Relaxed structures: Sr2AgCu3Sb4

One point defect at a time was put into Sr2AgCu3Sb4: Sr vacancy; Cu-on-Sb antisite (site 3 of 3). The perfect cell has 40 atoms. Its lattice was held, and the atoms relaxed.

Sr2AgCu3Sb4 (P-4m2), relaxed in r2SCAN:
{"group": "P-4m2", "cell": {"a": 4.61, "c": 10.971}, "sites": [["Ag", "1b", 0.5, 0.5, 0], ["Cu", "1a", 0, 0, 0], ["Cu", "2g", 0, 0.5, 0.6275], ["Sb", "1c", 0.5, 0.5, 0.5], ["Sb", "1d", 0, 0, 0.5], ["Sb", "2g", 0, 0.5, 0.8607], ["Sr", "2g", 0, 0.5, 0.243]]}

Sr2AgCu3Sb4 (P-4m2), relaxed in PBEsol:
{"group": "P-4m2", "cell": {"a": 4.566, "c": 10.827}, "sites": [["Ag", "1b", 0.5, 0.5, 0], ["Cu", "1a", 0, 0, 0], ["Cu", "2g", 0, 0.5, 0.6281], ["Sb", "1c", 0.5, 0.5, 0.5], ["Sb", "1d", 0, 0, 0.5], ["Sb", "2g", 0, 0.5, 0.8618], ["Sr", "2g", 0, 0.5, 0.2429]]}

A neutral Sr vacancy in Sr2AgCu3Sb4 (P-4m2), 40-atom cell, relaxed in r2SCAN:
39
Lattice="0 9.2206 0 -9.2206 0 0 4.6103 4.6103 10.9706" pbc="T T T"
Cu 0 0.02 0.006
Ag -6.946 2.305 0.015
Ag -2.275 2.305 0.015
Cu -4.61 4.64 0.04
Cu 0 4.59 0.006
Ag -6.893 6.915 0.021
Ag -2.328 6.915 0.021
Cu -4.61 9.191 0.04
Sb -6.943 4.594 1.529
Sb -2.278 4.594 1.529
Sb -6.943 9.237 1.529
Sb -2.278 9.237 1.529
Sr -4.61 2.305 2.653
Sr -4.61 6.915 2.665
Sr 0 6.915 2.664
Cu -6.901 4.629 4.084
Cu -2.32 4.629 4.084
Cu -6.901 9.202 4.084
Cu -2.32 9.202 4.084
Sb -6.927 2.305 5.438
Sb -2.294 2.305 5.438
Sb 0 4.601 5.446
Sb 0 9.23 5.446
Sb -4.61 4.603 5.495
Sb -2.296 6.915 5.499
Sb 2.296 6.915 5.499
Sb -4.61 9.228 5.495
Cu -4.61 6.915 6.887
Cu 0 6.915 6.891
Cu -4.61 11.526 6.879
Cu 0 11.526 6.863
Sr -2.301 4.609 8.302
Sr 2.301 4.609 8.302
Sr -2.301 9.222 8.302
Sr 2.301 9.222 8.302
Sb -4.61 6.915 9.439
Sb 0 11.526 9.431
Sb 0 6.915 9.471
Sb -4.61 11.526 9.457

A neutral Sr vacancy in Sr2AgCu3Sb4 (P-4m2), 40-atom cell, relaxed in PBEsol:
39
Lattice="0 9.1327 0 -9.1327 0 0 4.5664 4.5664 10.827" pbc="T T T"
Ag -6.866 2.283 0.007
Ag -2.267 2.283 0.007
Cu -4.566 4.59 0.036
Ag -6.83 6.85 0.022
Ag -2.302 6.85 0.022
Cu -4.566 9.109 0.036
Sb -6.883 4.546 1.5
Sb -2.25 4.546 1.5
Sb -6.883 9.153 1.5
Sb -2.25 9.153 1.5
Sr -4.566 2.283 2.62
Sr -4.566 6.85 2.626
Sr 0 6.85 2.633
Cu -6.83 4.59 4.028
Cu -2.303 4.59 4.028
Cu -6.83 9.11 4.028
Cu -2.303 9.11 4.028
Sb -6.859 2.283 5.366
Sb -2.274 2.283 5.366
Sb -4.566 4.561 5.428
Sb 0 4.559 5.373
Sb -2.277 6.85 5.432
Sb 2.277 6.85 5.432
Sb -4.566 9.138 5.428
Sb 0 9.141 5.373
Cu -4.566 6.85 6.81
Cu 0 6.85 6.802
Cu -4.566 11.416 6.793
Cu 0 11.416 6.779
Sr -2.279 4.564 8.193
Sr 2.279 4.564 8.193
Sr -2.279 9.136 8.193
Sr 2.279 9.136 8.193
Sb -4.566 6.85 9.336
Sb -4.566 11.416 9.342
Sb 0 11.416 9.321
Sb 0 6.85 9.351
Cu -4.566 4.571 10.823
Cu -4.566 9.128 10.823

A neutral Cu-on-Sb antisite (site 3 of 3) in Sr2AgCu3Sb4 (P-4m2), 40-atom cell, relaxed in r2SCAN:
40
Lattice="0 9.2206 0 -9.2206 0 0 4.6103 4.6103 10.9706" pbc="T T T"
Cu 0 0.059 0.011
Ag -6.948 2.305 0.013
Ag -2.272 2.305 0.013
Cu 0 4.551 0.011
Cu -4.61 4.76 0.018
Cu -4.61 9.071 0.018
Sb -6.902 4.638 1.496
Sb -2.319 4.638 1.496
Sb -6.902 9.192 1.496
Sb -2.319 9.192 1.496
Sr 0 6.915 2.616
Sr -4.61 2.305 2.661
Sr 0 2.305 2.668
Sr -4.61 6.915 2.727
Cu -6.898 4.624 4.085
Cu -2.323 4.624 4.085
Cu -6.898 9.207 4.085
Cu -2.323 9.207 4.085
Sb -4.61 4.599 5.502
Sb 0 4.608 5.488
Sb -2.299 6.915 5.492
Sb 2.299 6.915 5.492
Sb -4.61 9.231 5.502
Sb 0 9.223 5.488
Sb -2.308 11.526 5.499
Sb 2.308 11.526 5.499
Cu -4.61 6.915 6.877
Cu 0 6.915 6.893
Cu -4.61 11.526 6.934
Cu 0 11.526 6.924
Sr -2.305 4.613 8.307
Sr 2.305 4.613 8.307
Sr -2.305 9.218 8.307
Sr 2.305 9.218 8.307
Sb -4.61 6.915 9.417
Cu 0 11.526 9.386
Sb 0 6.915 9.463
Sb -4.61 11.526 9.525
Ag -2.061 11.526 10.892
Ag 2.061 11.526 10.892

A neutral Cu-on-Sb antisite (site 3 of 3) in Sr2AgCu3Sb4 (P-4m2), 40-atom cell, relaxed in PBEsol:
40
Lattice="0 9.1327 0 -9.1327 0 0 4.5664 4.5664 10.827" pbc="T T T"
Cu 0 0.066 0.015
Ag -6.892 2.283 0.015
Ag -2.24 2.283 0.015
Cu 0 4.501 0.015
Sb -6.836 4.594 1.465
Sb -2.297 4.594 1.465
Sb -6.836 9.105 1.465
Sb -2.297 9.105 1.465
Sr -4.566 2.283 2.619
Sr 0 2.283 2.638
Sr 0 6.85 2.582
Sr -4.566 6.85 2.68
Cu -6.833 4.578 4.023
Cu -2.299 4.578 4.023
Cu -6.833 9.121 4.023
Cu -2.299 9.121 4.023
Sb -4.566 4.554 5.432
Sb 0 4.565 5.414
Sb -2.276 6.85 5.421
Sb 2.276 6.85 5.421
Sb -4.566 9.145 5.432
Sb 0 9.134 5.414
Sb -2.287 11.416 5.426
Sb 2.287 11.416 5.426
Cu -4.566 6.85 6.788
Cu 0 6.85 6.82
Cu 0 11.416 6.836
Cu -4.566 11.416 6.859
Sr -2.269 4.555 8.206
Sr 2.269 4.555 8.206
Sr -2.269 9.144 8.206
Sr 2.269 9.144 8.206
Sb -4.566 6.85 9.297
Cu 0 11.416 9.261
Sb 0 6.85 9.369
Sb -4.566 11.416 9.426
Cu 0 9.293 10.82
Ag -2.054 11.416 10.753
Ag 2.054 11.416 10.753
Cu 0 13.538 10.82
